Relaxed structures: HgZnS2

In HgZnS2, one Zn atom in 8 was replaced by Al, Cu or Bi. All runs used one cell of 32 atoms, in which the atoms and the lattice relaxed.

HgZnS2 (Pmc21), relaxed in r2SCAN+D4:
{"group": "Pmc2_1", "cell": {"a": 3.933, "b": 6.929, "c": 6.544}, "sites": [["Hg", "2a", 0, 0.1734, 0.4985], ["S", "2a", 0, 0.1803, 0.1104], ["S", "2b", 0.5, 0.3568, 0.6523], ["Zn", "2b", 0.5, 0.3374, 0.0077]]}

Al substituting for Zn in HgZnS2 (Pmc21), 1 in 8, relaxed in r2SCAN:
32
Lattice="0 6.9933 6.6137 0 -7.001 6.6217 7.8841 0.0038 -6.6177" pbc="T T T"
S 5.911 -2.492 -2.29
Hg 7.838 -5.793 -0.015
Zn 5.906 -2.361 0.046
Hg 3.988 1.205 -0.019
Zn 5.92 4.636 0.042
S 3.928 -1.26 0.709
S 7.876 -1.253 0.716
S 5.911 -4.482 1.017
S 5.915 2.516 1.013
S 1.971 2.508 1.09
Hg 0.033 -1.298 3.255
Hg 3.909 -1.298 3.255
Hg 7.831 -1.183 3.269
Zn 5.901 2.388 3.348
Hg 3.995 5.814 3.265
Zn 1.971 -4.639 3.382
Zn 5.925 -4.609 3.352
Al 1.971 2.372 3.363
S 3.957 -5.732 4.048
S 0.067 1.272 4.019
S 3.875 1.272 4.019
S 7.869 1.265 4.044
S 5.915 -2.496 4.328
S 1.971 4.444 4.286
S 1.971 -2.532 4.38
Hg 0.017 1.212 6.641
Hg 3.925 1.212 6.641
Zn 1.971 -2.349 6.712
Zn 1.971 4.608 6.655
S 3.95 -1.256 7.334
S 0.014 5.733 7.323
S 1.971 2.513 7.656

Al substituting for Zn in HgZnS2 (Pmc21), 1 in 8, relaxed in PBEsol:
32
Lattice="0 6.9305 6.5547 0 -6.9372 6.5619 7.8463 0.0034 -6.5583" pbc="T T T"
S 5.884 -2.458 -2.278
Hg 7.805 -5.748 -0.009
Zn 5.879 -2.339 0.046
Hg 3.965 1.186 -0.013
Zn 5.89 4.594 0.042
S 3.911 -1.251 0.711
S 7.839 -1.242 0.713
S 5.883 -4.454 0.998
S 5.886 2.48 0.994
S 1.962 2.473 1.053
Hg 0.03 -1.27 3.237
Hg 3.893 -1.27 3.237
Hg 7.8 -1.174 3.243
Hg 3.97 5.76 3.239
Zn 5.888 -4.568 3.321
Al 1.962 2.349 3.332
Zn 5.881 2.366 3.317
Zn 1.962 -4.599 3.351
S 3.935 -5.683 4.016
S 0.051 1.256 3.992
S 3.873 1.256 3.992
S 7.835 1.251 4.013
S 1.962 4.428 4.246
S 1.962 -2.495 4.324
S 5.885 -2.462 4.28
Zn 1.962 -2.324 6.645
Hg 0.016 1.2 6.582
Hg 3.907 1.2 6.582
Zn 1.962 4.569 6.603
S 3.931 -1.246 7.271
S 0.012 5.679 7.266
S 1.962 2.477 7.578

Al substituting for Zn in HgZnS2 (Pmc21), 1 in 8, relaxed in r2SCAN+D4:
32
Lattice="0 6.9669 6.5944 0 -6.9739 6.6019 7.8458 0.0035 -6.5981" pbc="T T T"
S 5.882 -2.486 -2.28
Hg 7.801 -5.766 -0.019
Zn 5.877 -2.349 0.047
Hg 3.967 1.205 -0.023
Zn 5.892 4.622 0.043
S 3.908 -1.25 0.707
S 7.838 -1.243 0.713
S 5.883 -4.461 1.017
S 5.886 2.509 1.014
S 1.961 2.501 1.088
Hg 0.033 -1.295 3.243
Hg 3.89 -1.295 3.243
Zn 5.896 -4.595 3.344
Hg 7.794 -1.184 3.256
Zn 5.873 2.375 3.34
Hg 3.974 5.787 3.252
Zn 1.961 -4.623 3.372
Al 1.961 2.36 3.355
S 3.937 -5.715 4.035
S 0.064 1.261 4.008
S 3.859 1.261 4.008
S 7.832 1.255 4.031
S 5.886 -2.49 4.318
S 1.961 4.426 4.277
S 1.961 -2.525 4.369
Hg 0.016 1.212 6.617
Hg 3.907 1.212 6.617
Zn 1.961 4.594 6.636
Zn 1.961 -2.338 6.692
S 3.931 -1.247 7.311
S 0.015 5.717 7.301
S 1.961 2.507 7.635

Cu substituting for Zn in HgZnS2 (Pmc21), 1 in 8, relaxed in r2SCAN:
32
Lattice="0 6.9257 6.5819 0 -6.8986 6.5531 7.8863 -0.0135 -6.5675" pbc="T T T"
Hg 7.875 -1.148 -3.289
S 5.92 -2.462 -2.289
Zn 5.917 -2.339 0.049
Hg 3.901 1.219 -0.013
Hg 7.88 1.19 -0.044
Zn 5.913 4.574 0.063
S 3.944 -1.248 0.727
S 7.885 5.664 0.742
S 5.915 -4.464 0.99
S 5.914 2.448 1.004
S 1.972 2.455 1.052
Zn 1.972 -4.559 3.313
Zn 5.917 -4.574 3.324
Hg 3.955 -1.135 3.279
Cu 1.972 2.334 3.34
Zn 5.913 2.338 3.339
Hg 3.898 5.697 3.304
S 3.939 -5.662 3.994
S 0.028 1.304 4.001
S 3.916 1.304 4.001
S 1.972 -2.437 4.267
S 5.91 -2.449 4.278
S 1.972 4.389 4.308
Hg 0.042 -5.679 6.54
Hg 3.949 1.203 6.524
Zn 1.972 -2.346 6.602
Zn 1.972 4.589 6.631
S 0.007 -1.247 7.301
S 3.937 -1.247 7.301
S 1.972 2.459 7.568
Hg 0.046 -1.202 9.857
S 0.004 1.263 10.576

Cu substituting for Zn in HgZnS2 (Pmc21), 1 in 8, relaxed in PBEsol:
32
Lattice="0 6.8673 6.526 0 -6.8446 6.5017 7.828 -0.0114 -6.5138" pbc="T T T"
Hg 7.815 -1.138 -3.257
S 5.874 -2.436 -2.275
Zn 5.873 -2.318 0.049
Hg 3.871 1.207 -0.01
Hg 7.82 1.175 -0.043
Zn 5.869 4.538 0.061
S 3.914 -1.235 0.726
S 5.872 -4.435 0.978
S 1.957 2.431 1.049
S 5.87 2.421 0.99
Zn 1.957 -4.523 3.284
Zn 5.881 -4.543 3.3
Hg 3.927 -1.126 3.256
Cu 1.957 2.315 3.308
Zn 5.861 2.313 3.312
Hg 3.868 5.657 3.28
S 3.911 -5.616 3.967
S 0.04 1.29 3.969
S 3.874 1.29 3.969
S 1.957 -2.411 4.228
S 5.868 -2.425 4.238
S 1.957 4.353 4.257
Hg 0.043 -5.637 6.492
Zn 1.957 -2.332 6.549
Hg 3.922 1.186 6.471
Zn 1.957 4.551 6.566
S 0.006 -1.237 7.248
S 3.908 -1.237 7.248
S 0 5.632 7.251
S 1.957 2.431 7.496
Hg 0.046 -1.187 9.782
S 0.003 1.251 10.493

Cu substituting for Zn in HgZnS2 (Pmc21), 1 in 8, relaxed in r2SCAN+D4:
32
Lattice="0 6.8994 6.5611 0 -6.8716 6.5315 7.85 -0.0139 -6.5463" pbc="T T T"
Hg 7.838 -1.145 -3.281
S 5.893 -2.455 -2.28
Zn 5.889 -2.328 0.049
Hg 3.883 1.218 -0.016
Hg 7.844 1.186 -0.046
Zn 5.886 4.558 0.064
S 3.926 -1.24 0.724
S 7.849 5.646 0.739
S 5.888 -4.445 0.989
S 5.887 2.44 1.003
S 1.962 2.448 1.053
Zn 5.89 -4.558 3.314
Zn 1.962 -4.543 3.303
Hg 3.937 -1.131 3.265
Cu 1.962 2.323 3.329
Zn 5.885 2.327 3.329
Hg 3.879 5.672 3.292
S 3.921 -5.644 3.98
S 0.029 1.297 3.987
S 3.896 1.297 3.987
S 1.962 -2.428 4.255
S 5.882 -2.441 4.267
S 1.962 4.369 4.297
Hg 0.042 -5.654 6.515
Hg 3.931 1.2 6.5
Zn 1.962 -2.335 6.581
Zn 1.962 4.573 6.61
S 0.007 -1.239 7.278
S 3.918 -1.239 7.278
S 1.962 2.452 7.546
Hg 0.046 -1.199 9.823
S 0.004 1.256 10.541

Bi substituting for Zn in HgZnS2 (Pmc21), 1 in 8, relaxed in r2SCAN:
32
Lattice="0 6.9988 6.5916 0 -7.0382 6.6332 8.113 0.0197 -6.6124" pbc="T T T"
Hg 8.074 -1.322 -3.334
S 7.713 1.105 -2.472
S 6.046 -2.508 -2.287
Hg 8.046 -5.827 -0.018
Hg 4.123 1.192 -0.039
Zn 6.094 4.654 0.033
Zn 6.075 -2.364 0.054
Hg 8.054 1.211 0.11
S 4.064 -1.282 0.727
S 8.108 -1.297 0.704
S 8.106 5.736 0.706
S 2.028 2.519 0.878
S 6.109 -4.486 1.029
S 6.061 2.533 1.008
Hg 4.183 5.866 3.232
Zn 2.028 -4.619 3.303
Hg 4.096 -1.341 3.279
Hg 7.986 -1.152 3.253
Zn 6.22 2.379 3.335
Zn 5.95 -4.64 3.356
Bi 2.028 2.257 3.522
S 3.977 -5.715 4.02
S 4.457 1.085 4.14
S 2.028 -2.476 4.284
S 6.124 -2.528 4.325
S 2.028 4.773 4.323
Zn 2.028 -2.333 6.637
Hg 4.116 1.192 6.722
Zn 2.028 4.676 6.682
S 4.062 -1.317 7.317
S 2.028 2.487 7.522
S 0.08 1.283 10.611

Bi substituting for Zn in HgZnS2 (Pmc21), 1 in 8, relaxed in PBEsol:
32
Lattice="0 6.9425 6.5402 0 -6.9771 6.5768 8.0507 0.0173 -6.5585" pbc="T T T"
Hg 8.013 -1.3 -3.301
S 7.664 1.094 -2.439
S 6 -2.479 -2.279
Hg 7.998 -5.782 -0.018
Hg 4.078 1.178 -0.036
Zn 6.046 4.616 0.033
Zn 6.03 -2.344 0.051
Hg 7.994 1.2 0.115
S 4.037 -1.269 0.726
S 8.046 -1.284 0.7
S 8.039 5.691 0.708
S 2.013 2.488 0.84
S 6.068 -4.46 1.009
S 6.008 2.5 0.99
Hg 7.941 -1.151 3.226
Hg 4.135 5.809 3.208
Zn 2.013 -4.59 3.279
Zn 5.91 -4.6 3.323
Hg 4.063 -1.317 3.257
Zn 6.167 2.36 3.305
Bi 2.013 2.252 3.496
S 3.955 -5.675 3.99
S 4.412 1.077 4.119
S 2.013 -2.451 4.233
S 6.076 -2.497 4.279
S 2.013 4.768 4.301
Zn 2.013 -2.309 6.57
Zn 2.013 4.642 6.644
Hg 4.082 1.183 6.674
S 4.03 -1.302 7.258
S 2.013 2.458 7.461
S 0.07 1.268 10.53

Bi substituting for Zn in HgZnS2 (Pmc21), 1 in 8, relaxed in r2SCAN+D4:
32
Lattice="0 6.97 6.5684 0 -7.0069 6.6074 8.0807 0.0184 -6.5879" pbc="T T T"
Hg 8.046 -1.321 -3.324
S 7.673 1.092 -2.462
S 6.021 -2.499 -2.278
Hg 8.022 -5.796 -0.021
Hg 4.099 1.193 -0.041
Zn 6.07 4.639 0.034
Zn 6.051 -2.35 0.053
Hg 8.019 1.208 0.108
S 4.048 -1.273 0.723
S 8.076 -1.291 0.699
S 8.073 5.715 0.704
S 2.02 2.505 0.891
S 6.087 -4.465 1.024
S 6.034 2.524 1.005
Hg 7.952 -1.148 3.237
Hg 4.169 5.84 3.218
Zn 2.02 -4.601 3.283
Zn 5.923 -4.619 3.341
Hg 4.075 -1.339 3.264
Zn 6.198 2.369 3.321
Bi 2.02 2.24 3.533
S 3.958 -5.692 4.001
S 4.448 1.074 4.126
S 2.02 -2.469 4.273
S 6.1 -2.517 4.31
S 2.02 4.759 4.305
Zn 2.02 -2.326 6.618
Hg 4.102 1.19 6.696
Zn 2.02 4.665 6.655
S 4.045 -1.31 7.287
S 2.02 2.48 7.488
S 0.082 1.278 10.57
